Computed properties of Sr4Mg2P3Cl3 (C2/m)

This crystal was built from Ba4Cu2P3Cl3 (C2/m; itself made from Sr2CuO3 by substitution) by replacing Cu by Mg, then replacing Ba by Sr.

PBEsol: plane-wave DFT (VASP), gave the structure
HSE06: hybrid DFT (VASP), at the PBEsol geometry
r2SCAN: meta-GGA DFT (VASP), at the PBEsol geometry

Computing times, on virtual CPUs of a shared server
Method | k-points | One run
PBEsol (VASP) | 6×6×3 | 3.8 min on 2 CPUs
r2SCAN (VASP) | 6×6×3 | 5 min on 6 CPUs
HSE06 (VASP) | 3×3×2 | 6.4 min on 6 CPUs
One run is the wall time to compute the 12-atom cell from scratch, at fixed geometry with those k-points, plus any analysis of its bands, orbitals and charges, which differs between methods.

A machine-learned potential finds that this structure, once disturbed, distorts and gains at least 159 meV per atom. The formation energy's elemental references include orthorhombic P.

The crystal is monoclinic, C2/m (No. 12), with a = 17.588 Å, b = 4.168 Å, c = 9.411 Å, β = 104.5°. Its sites are P 4i (0.8214, 0, 0.177), 2a (0, 0, 0); Cl 2c (0, 0, 1/2), 4i (0.1658, 0, 0.362); Mg 4i (0.0377, 0, 0.775); Sr 4i (0.3327, 0, 0.399), 4i (0.6456, 0, 0.049).

Band gap (eV): PBEsol gives 0.00, HSE06 gives 0.61, r2SCAN gives 0.28
Formation energy (eV/atom): PBEsol gives −1.339
Volume per atom (Å³): PBEsol gives 27.83

It has no band gap in PBEsol. The machine-learned potential SevenNet-0 has no result, as it relaxes the crystal to another structure.